Relaxed structures: VO2

The amount of Se in VO2 was varied, by putting it in place of one O atom in cells of 24, 12 and 6 atoms. In each cell the atoms and the lattice relaxed.

Se substituting for O in VO2 (P42/mnm), 6.25% Se, spin-polarized, relaxed in PBEsol (our DFT code) (doubtful):
{"group": "Imm2", "cell": {"a": 6.298, "b": 11.382, "c": 6.95}, "sites": [["O", "2a", 0, 0, 0.6896], ["O", "2b", 0, 0.5, 0.3029], ["O", "2b", 0, 0.5, 0.7147], ["O", "4d", 0, 0.2526, 0.3125], ["O", "4d", 0, 0.2598, 0.7106], ["O", "8e", 0.1989, 0.371, 0.0188], ["O", "8e", 0.202, 0.1272, 0.9899], ["Se", "2a", 0, 0, 0.2871], ["V", "2a", 0, 0, 0.9309], ["V", "2b", 0, 0.5, 0.0353], ["V", "4d", 0, 0.1564, 0.4967], ["V", "4d", 0, 0.2505, 0.9699], ["V", "4d", 0, 0.3932, 0.5128]]}

Se substituting for O in VO2 (P42/mnm), 25% Se, spin-polarized, relaxed in MS0 (VASP):
6
Lattice="0 0 2.9055 5.0574 0.5486 0 0.5486 5.0574 0" pbc="T T T"
Se 1.638 1.638 0
O 3.98 3.98 0
V 5.344 5.344 0
O 4.182 1.421 1.453
V 3.055 3.055 1.453
O 1.421 4.182 1.453
